Crystal record: Ta3Mo2Fe (P4/mmm)

The starting structure is a calculated one from the Alexandria database (agm003439030).

PBEsol: plane-wave DFT (our DFT code), gave the structure
HSE06: hybrid DFT (our DFT code), at the PBEsol geometry
PET-OMat-S: machine-learned potential, relaxed for itself
r2SCAN: meta-GGA DFT (our DFT code), relaxed for itself

Computing times, on virtual CPUs of a shared AMD EPYC server
Method | k-points | One run
PBEsol (our DFT code) | 13×13×4 | 58 s on 1 CPU
r2SCAN (our DFT code) | 13×13×4 | 80 s on 1 CPU
TM (VASP) | 13×13×4 | not given
HSE06 (our DFT code) | 12×12×4 | 51 s on 12 CPUs
PET-OMat-S | n/a | under 1 s on 1 CPU
PBEsol+DMFT (w2dynamics) | 12×12×4 | not given
One run is the wall time to compute the 6-atom cell from scratch, at fixed geometry with those k-points, plus any analysis of its bands, orbitals and charges, which differs between methods. DMFT's k-points and times are for primitive cells, which can have fewer atoms, and one run covers its bands and all the iterations of its loop.

HSE06 tends to make a metal's bands too wide and its moments too large, so a GGA is often nearer to measurement. The density of states is a broadened average over interpolated bands, and can be 20% or more from the value at the Fermi level itself. Bulk Ta3Mo2Fe was computed with parallel spins. At its relaxed geometry under PBEsol, one antiparallel start ends within 15 meV per magnetic atom, so the true order is left open.

The crystal is tetragonal (P4/mmm). Its primitive cell in fractional coordinates:
a, b, c = 3.155, 3.155, 9.379 Å; α, β, γ = 90°, 90°, 90°
Fe 0.5 0.5 0.5
Mo 0.5 0.5 0.1727
Mo 0.5 0.5 0.8273
Ta 0 0 0
Ta 0 0 0.3412
Ta 0 0 0.6587

Property | PBEsol | HSE06 | PET-OMat-S | r2SCAN
Formation energy (eV/atom) | −0.167 | n/a | −0.161 | −0.126
Spin moment per atom (μB) | 0.11 | 0.19 | n/a | 0.16
Volume per atom (Å³) | 15.56 | n/a | 16.08 | 15.97
Bulk modulus (GPa) | 242 | n/a | 216 | 224
Density of states at E_F (states/eV per atom) | 0.68 | 0.51 | n/a | 0.64
Shear modulus (GPa) | 85 | n/a | 70 | 82
Debye temperature from elasticity (K) | 330 | n/a | 301 | 324
Highest phonon at Γ (cm⁻¹) | 256 | n/a | 238 | 257

It has no band gap in PBEsol, and the states at the Fermi level are mainly Mo d, Ta d and Fe d. It has none in HSE06 either. Dynamical mean-field theory (PBEsol+DMFT in w2dynamics; U = 6.6 eV and J = 0.82 eV on Fe d; U = 3.2 eV and J = 0.53 eV on Mo d) describes the paramagnet at 600 K. Such results depend on U and J. The paramagnet is a Fermi liquid. It has a mass enhancement of 1.3 and no large unscreened d moment.

At 0 K, PBEsol finds no imaginary vibration at the zone centre.